Crystal record: TiRu3Al2 (Cmmm)

The starting structure is that of RuAl (Pm-3m), with 1/3 of the Al replaced by Ti in one ordered arrangement.

Method
Structure relaxed by r2SCAN in a DFT program. Relaxed separately: the hybrid HSE06.

Computing times, on virtual CPUs of a shared AMD EPYC server
Method | k-points | One run
r2SCAN | 9×9×11 | 58 s on 1 CPU
r2SCAN+SOC | 9×9×11 | 2.1 min on 4 CPUs
HSEsol | 7×7×9 | 44 s on 4 CPUs
HSE06 | 7×7×9 | 48 s on 4 CPUs
One run is the wall time to compute the 6-atom cell from scratch, at fixed geometry with those k-points, plus any analysis of its bands, orbitals and charges, which differs between methods.

The plasma energy is the unscreened one, from the bands' slopes on the Fermi surface, which was sampled on a fine grid of its own, and not on the k-mesh. It is not the plasmon's energy, which is shifted by transitions between bands. Among metals that have been measured, Drude fits to optical data mostly come within 10% of such values for simple and noble metals. They are up to about 40% lower for transition metals and their compounds, and lower still for strongly correlated ones. The mean over directions is a root mean square. The resistivity is only the part that phonons cause in a perfect, ordered crystal, by the Boltzmann equation with harmonic phonons and no thermal expansion. In tests, half of 74 compounds measured 1.1 to 2 times r2SCAN's value, or 1.2 to 2.1 times PBEsol's, in part from their defects. A quarter measured more, carbides often several times as much, and a few about a third less than was computed. The mean over directions is the inverse of the mean conductivity, and is near a polycrystal's value. HSE06 tends to make a metal's bands too wide and its moments too large, so a GGA is often nearer to measurement.

Structure
The crystal is orthorhombic, Cmmm (No. 65), with a = 4.243 Å, b = 12.702 Å, c = 3.037 Å. Its sites are Al 4i (0, 0.1655, 0); Ti 2b (0, 1/2, 0); Ru 4j (0, 0.3312, 1/2), 2d (0, 0, 1/2).

Properties
Property | Method and value
Formation energy (eV/atom) | r2SCAN gives −0.797, HSE06 gives −0.938
Volume per atom (Å³) | r2SCAN gives 13.64, HSE06 gives 13.48
Resistivity from phonons at 300 K (mean over directions), in μΩ cm | r2SCAN gives 13.0
Drude plasma energy (mean over directions), in eV | r2SCAN gives 5.31

It has no band gap in r2SCAN, and the states at the Fermi level are mainly Ru d. It has none in HSEsol or HSE06 either.

Stability
At 0 K, r2SCAN finds no imaginary vibration in a supercell of 216 atoms.